Relaxed structures: K2HOBr

Films of K2HOBr with (100) faces were cut to different thicknesses. Each has the bulk's composition, and bare surfaces. The in-plane lattice was held at the bulk's, and all atoms relaxed.

K2HOBr (P21/m), relaxed in HSE06 (our DFT code):
{"group": "P2_1/m", "cell": {"a": 6.819, "b": 4.263, "c": 8.546, "beta": 108.09}, "sites": [["Br", "2e", 0.3202, 0.25, 0.7], ["H", "2e", 0.3337, 0.25, 0.2097], ["K", "2e", 0.2041, 0.75, 0.3819], ["K", "2e", 0.2068, 0.75, 0.965], ["O", "2e", 0.1854, 0.25, 0.1724]]}

K2HOBr (P21/m), relaxed in PBEsol (our DFT code):
{"group": "P2_1/m", "cell": {"a": 6.657, "b": 4.19, "c": 8.448, "beta": 108.29}, "sites": [["Br", "2e", 0.3235, 0.25, 0.7005], ["H", "2e", 0.3434, 0.25, 0.2124], ["K", "2e", 0.2045, 0.75, 0.3821], ["K", "2e", 0.2086, 0.75, 0.9653], ["O", "2e", 0.1889, 0.25, 0.1727]]}

K2HOBr (P21/m), relaxed in SG4 (VASP):
{"group": "P2_1/m", "cell": {"a": 6.734, "b": 4.23, "c": 8.519, "beta": 108.29}, "sites": [["Br", "2e", 0.323, 0.25, 0.7006], ["H", "2e", 0.3409, 0.25, 0.2116], ["K", "2e", 0.2051, 0.75, 0.3825], ["K", "2e", 0.2078, 0.75, 0.9651], ["O", "2e", 0.1885, 0.25, 0.1731]]}

The (100) surface of K2HOBr (P21/m), 6.3 Å film, relaxed in HSE06 (our DFT code):
10
Lattice="4.2632 0 0 0 8.5474 0 0 0 16.9313" pbc="T T F"
O 1.066 1.07 6.521
K 3.197 2.807 6.617
K 3.197 7.883 6.616
Br 1.066 5.346 7.224
H 1.066 1.073 7.485
H 3.197 5.359 9.447
Br 3.197 1.086 9.707
K 1.066 3.625 10.314
K 1.066 7.096 10.316
O 3.197 5.362 10.41

The (100) surface of K2HOBr (P21/m), 6.3 Å film, relaxed in PBEsol (our DFT code):
10
Lattice="4.1902 0 0 0 8.4486 0 0 0 16.9313" pbc="T T F"
O 1.048 1.062 6.589
K 3.143 2.779 6.669
K 3.143 7.794 6.67
Br 1.048 5.287 7.276
H 1.048 1.064 7.568
H 3.143 5.294 9.364
Br 3.143 1.071 9.655
K 1.048 3.579 10.262
O 3.143 5.296 10.342
K 1.048 7.012 10.261

The (100) surface of K2HOBr (P21/m), 6.3 Å film, relaxed in SG4 (VASP):
10
Lattice="4.2298 0 0 0 8.5174 0 0 0 16.9313" pbc="T T F"
O 1.057 1.075 6.565
K 3.172 2.805 6.649
K 3.172 7.862 6.649
Br 1.057 5.334 7.256
H 1.057 1.075 7.542
H 3.172 5.334 9.389
Br 3.172 1.076 9.676
K 1.057 3.604 10.282
K 1.057 7.065 10.282
O 3.172 5.335 10.367

The (100) surface of K2HOBr (P21/m), 12.6 Å film, relaxed in HSE06 (our DFT code):
20
Lattice="4.2632 0 0 0 8.5474 0 0 0 23.2521" pbc="T T F"
O 1.066 1.079 6.414
K 3.197 2.825 6.516
K 3.197 7.886 6.526
Br 1.066 5.353 7.18
H 1.066 1.09 7.377
H 3.197 5.364 9.454
Br 3.197 1.129 9.577
K 1.066 3.614 10.286
K 1.066 7.17 10.29
O 3.197 5.359 10.416
O 1.066 7.505 12.837
K 3.197 0.703 12.966
K 3.197 5.694 12.962
Br 1.066 3.188 13.675
H 1.066 7.5 13.798
H 3.197 3.227 15.875
Br 3.197 7.512 16.072
K 1.066 1.492 16.736
K 1.066 4.978 16.726
O 3.197 3.238 16.838

The (100) surface of K2HOBr (P21/m), 12.6 Å film, relaxed in PBEsol (our DFT code):
20
Lattice="4.1902 0 0 0 8.4486 0 0 0 23.2521" pbc="T T F"
O 1.048 1.071 6.563
K 3.143 2.799 6.645
K 3.143 7.798 6.664
Br 1.048 5.294 7.313
H 1.048 1.085 7.541
H 3.143 5.303 9.445
Br 3.143 1.119 9.608
K 1.048 3.574 10.313
K 1.048 7.09 10.312
O 3.143 5.303 10.422
O 1.048 7.413 12.831
K 3.143 0.694 12.939
K 3.143 5.626 12.94
Br 1.048 3.148 13.644
H 1.048 7.413 13.807
H 3.143 3.183 15.711
Br 3.143 7.422 15.939
K 1.048 1.468 16.607
K 1.048 4.918 16.588
O 3.143 3.196 16.689

The (100) surface of K2HOBr (P21/m), 12.6 Å film, relaxed in SG4 (VASP):
20
Lattice="4.2298 0 0 0 8.5174 0 0 0 23.2521" pbc="T T F"
O 1.057 1.073 6.513
K 3.172 2.815 6.594
K 3.172 7.856 6.614
Br 1.057 5.33 7.258
H 1.057 1.088 7.489
H 3.172 5.347 9.436
Br 3.172 1.126 9.59
K 1.057 3.602 10.293
K 1.057 7.148 10.301
O 3.172 5.344 10.411
O 1.057 7.475 12.841
K 3.172 0.7 12.959
K 3.172 5.671 12.951
Br 1.057 3.176 13.662
H 1.057 7.473 13.816
H 3.172 3.214 15.763
Br 3.172 7.489 15.994
K 1.057 4.963 16.639
K 1.057 1.487 16.658
O 3.172 3.229 16.739

The (100) surface of K2HOBr (P21/m), 19.0 Å film, relaxed in HSE06 (our DFT code):
30
Lattice="4.2632 0 0 0 8.5474 0 0 0 29.5729" pbc="T T F"
O 1.066 1.077 6.332
K 3.197 2.825 6.436
K 3.197 7.885 6.443
Br 1.066 5.352 7.1
H 1.066 1.089 7.295
H 3.197 5.36 9.375
Br 3.197 1.131 9.494
K 1.066 3.614 10.214
K 1.066 7.17 10.205
O 3.197 5.356 10.337
O 1.066 7.511 12.748
K 3.197 0.717 12.876
K 3.197 5.695 12.882
Br 1.066 3.193 13.616
H 1.066 7.514 13.71
H 3.197 3.235 15.863
Br 3.197 7.557 15.957
K 1.066 1.485 16.697
K 1.066 5.054 16.691
O 3.197 3.238 16.824
O 1.066 5.393 19.236
K 3.197 3.579 19.368
K 3.197 7.136 19.359
Br 1.066 1.071 20.079
H 1.066 5.39 20.197
H 3.197 1.113 22.278
Br 3.197 5.397 22.473
K 1.066 2.864 23.13
K 1.066 7.925 23.137
O 3.197 1.125 23.241

The (100) surface of K2HOBr (P21/m), 19.0 Å film, relaxed in PBEsol (our DFT code):
30
Lattice="4.1902 0 0 0 8.4486 0 0 0 29.5729" pbc="T T F"
O 1.048 1.07 6.561
K 3.143 2.8 6.646
K 3.143 7.798 6.662
Br 1.048 5.293 7.316
H 1.048 1.085 7.539
H 3.143 5.298 9.448
Br 3.143 1.121 9.605
K 1.048 3.573 10.323
K 1.048 7.089 10.308
O 3.143 5.3 10.424
O 1.048 7.421 12.823
K 3.143 0.71 12.928
K 3.143 5.629 12.941
Br 1.048 3.155 13.666
H 1.048 7.43 13.799
H 3.143 3.195 15.774
Br 3.143 7.47 15.907
K 1.048 1.467 16.645
K 1.048 4.996 16.632
O 3.143 3.204 16.75
O 1.048 5.325 19.149
K 3.143 3.536 19.265
K 3.143 7.052 19.25
Br 1.048 1.056 19.968
H 1.048 5.327 20.125
H 3.143 1.092 22.034
Br 3.143 5.332 22.257
K 1.048 2.828 22.911
K 1.048 7.826 22.927
O 3.143 1.106 23.012

The (100) surface of K2HOBr (P21/m), 19.0 Å film, relaxed in SG4 (VASP):
30
Lattice="4.2298 0 0 0 8.5174 0 0 0 29.5729" pbc="T T F"
O 1.057 1.072 6.436
K 3.172 2.816 6.529
K 3.172 7.855 6.543
Br 1.057 5.331 7.205
H 1.057 1.086 7.413
H 3.172 5.34 9.389
Br 3.172 1.125 9.525
K 1.057 7.145 10.248
K 1.057 3.597 10.251
O 3.172 5.336 10.364
O 1.057 7.482 12.785
K 3.172 0.716 12.901
K 3.172 5.67 12.905
Br 1.057 3.18 13.651
H 1.057 7.487 13.759
H 3.172 3.225 15.813
Br 3.172 7.532 15.922
K 1.057 1.478 16.672
K 1.057 5.041 16.668
O 3.172 3.229 16.788
O 1.057 5.376 19.208
K 3.172 3.566 19.325
K 3.172 7.115 19.322
Br 1.057 1.069 20.048
H 1.057 5.372 20.184
H 3.172 1.108 22.16
Br 3.172 5.381 22.368
K 1.057 2.857 23.03
K 1.057 7.896 23.044
O 3.172 1.122 23.137
